Relaxed structures: GeSi2O6

A uniaxial stress strained GeSi2O6 along [001]. Positive strain is tensile. Indices refer to the conventional cell of the ordered crystal (C222). On the hexagonal axes of the simpler crystal in which Si and Ge aren't told apart, [001] is of the type <0001>. The atoms and the rest of the lattice relaxed, so that the only stress is the imposed one.

GeSi2O6 (C222), -1% uniaxial strain along [001], relaxed in r2SCAN (VASP):
{"group": "C222", "cell": {"a": 5.139, "b": 9.071, "c": 5.601}, "sites": [["Ge", "2b", 0, 0.5, 0], ["O", "4h", 0, 0.2182, 0.5], ["O", "8l", 0.2061, 0.3944, 0.1731], ["Si", "4k", 0.25, 0.25, 0.3358]]}

GeSi2O6 (C222), -1% uniaxial strain along [001], relaxed in PBE (Quantum ESPRESSO):
{"group": "C222", "cell": {"a": 5.188, "b": 9.149, "c": 5.642}, "sites": [["Ge", "2b", 0, 0.5, 0], ["O", "4h", 0, 0.218, 0.5], ["O", "8l", 0.2084, 0.395, 0.1732], ["Si", "4k", 0.25, 0.25, 0.3357]]}

GeSi2O6 (C222), -0.5% uniaxial strain along [001], relaxed in r2SCAN (VASP):
{"group": "C222", "cell": {"a": 5.129, "b": 9.049, "c": 5.63}, "sites": [["Ge", "2b", 0, 0.5, 0], ["O", "4h", 0, 0.218, 0.5], ["O", "8l", 0.206, 0.3945, 0.1734], ["Si", "4k", 0.25, 0.25, 0.336]]}

GeSi2O6 (C222), -0.5% uniaxial strain along [001], relaxed in PBE (Quantum ESPRESSO):
{"group": "C222", "cell": {"a": 5.179, "b": 9.127, "c": 5.671}, "sites": [["Ge", "2b", 0, 0.5, 0], ["O", "4h", 0, 0.2179, 0.5], ["O", "8l", 0.2083, 0.3951, 0.1735], ["Si", "4k", 0.25, 0.25, 0.3359]]}

GeSi2O6 (C222), +0.5% uniaxial strain along [001], relaxed in r2SCAN (VASP):
{"group": "C222", "cell": {"a": 5.11, "b": 9.002, "c": 5.686}, "sites": [["Ge", "2b", 0, 0.5, 0], ["O", "4h", 0, 0.2177, 0.5], ["O", "8l", 0.2058, 0.3948, 0.1741], ["Si", "4k", 0.25, 0.25, 0.3364]]}

GeSi2O6 (C222), +0.5% uniaxial strain along [001], relaxed in PBE (Quantum ESPRESSO):
{"group": "C222", "cell": {"a": 5.16, "b": 9.082, "c": 5.728}, "sites": [["Ge", "2b", 0, 0.5, 0], ["O", "4h", 0, 0.2176, 0.5], ["O", "8l", 0.208, 0.3953, 0.1742], ["Si", "4k", 0.25, 0.25, 0.3363]]}

GeSi2O6 (C222), +1% uniaxial strain along [001], relaxed in r2SCAN (VASP):
{"group": "C222", "cell": {"a": 5.101, "b": 8.98, "c": 5.714}, "sites": [["Ge", "2b", 0, 0.5, 0], ["O", "4h", 0, 0.2175, 0.5], ["O", "8l", 0.2057, 0.3949, 0.1744], ["Si", "4k", 0.25, 0.25, 0.3365]]}

GeSi2O6 (C222), +1% uniaxial strain along [001], relaxed in PBE (Quantum ESPRESSO):
{"group": "C222", "cell": {"a": 5.151, "b": 9.059, "c": 5.756}, "sites": [["Ge", "2b", 0, 0.5, 0], ["O", "4h", 0, 0.2174, 0.5], ["O", "8l", 0.2079, 0.3954, 0.1745], ["Si", "4k", 0.25, 0.25, 0.3364]]}

GeSi2O6 (C222), +1% uniaxial strain along [001], other dimensions held, relaxed in r2SCAN (VASP):
{"group": "C222", "cell": {"a": 5.119, "b": 9.025, "c": 5.714}, "sites": [["Ge", "2b", 0, 0.5, 0], ["O", "4h", 0, 0.2178, 0.5], ["O", "8l", 0.2041, 0.3943, 0.1743], ["Si", "4k", 0.25, 0.25, 0.3366]]}

GeSi2O6 (C222), +1% uniaxial strain along [001], other dimensions held, relaxed in PBE (Quantum ESPRESSO):
{"group": "C222", "cell": {"a": 5.169, "b": 9.104, "c": 5.756}, "sites": [["Ge", "2b", 0, 0.5, 0], ["O", "4h", 0, 0.2178, 0.5], ["O", "8l", 0.2064, 0.3948, 0.1744], ["Si", "4k", 0.25, 0.25, 0.3365]]}
